Relaxed structures: SnSi3

In SnSi3, a fraction x of the Si atoms was replaced by Ge. Every composition used one cell of 8 atoms with 6 of these sites, and the atoms and the lattice relaxed.

SnSi2Ge (Cm), relaxed in PBE:
{"group": "Cm", "cell": {"a": 13.747, "b": 4.121, "c": 7.139, "beta": 99.97}, "sites": [["Ge", "2a", 0.0509, 0, 0.6834], ["Ge", "2a", 0.3762, 0, 0.125], ["Si", "2a", 0.0555, 0.5, 0.1852], ["Si", "2a", 0.3206, 0, 0.4448], ["Si", "2a", 0.3206, 0.5, 0.9358], ["Si", "2a", 0.3726, 0.5, 0.6247], ["Sn", "2a", 0.1267, 0, 0.3732], ["Sn", "2a", 0.1268, 0.5, 0.8778]]}

Sn2SiGe5 (Cm), relaxed in PBE:
{"group": "Cm", "cell": {"a": 13.991, "b": 4.206, "c": 7.29, "beta": 99.99}, "sites": [["Ge", "2a", 0.051, 0.5, 0.1838], ["Ge", "2a", 0.056, 0, 0.6849], ["Ge", "2a", 0.3201, 0, 0.4341], ["Ge", "2a", 0.3211, 0.5, 0.9464], ["Ge", "2a", 0.3754, 0.5, 0.625], ["Si", "2a", 0.3754, 0, 0.1254], ["Sn", "2a", 0.1249, 0, 0.3728], ["Sn", "2a", 0.1259, 0.5, 0.8775]]}

SnGe3 (Cm), relaxed in PBE:
{"group": "Cm", "cell": {"a": 7.345, "b": 4.24, "c": 7.356, "beta": 109.45}, "sites": [["Ge", "2a", 0.1205, 0, 0.3613], ["Ge", "2a", 0.1299, 0.5, 0.8899], ["Ge", "2a", 0.2497, 0.5, 0.2494], ["Sn", "2a", 0.2499, 0, 0.7494]]}
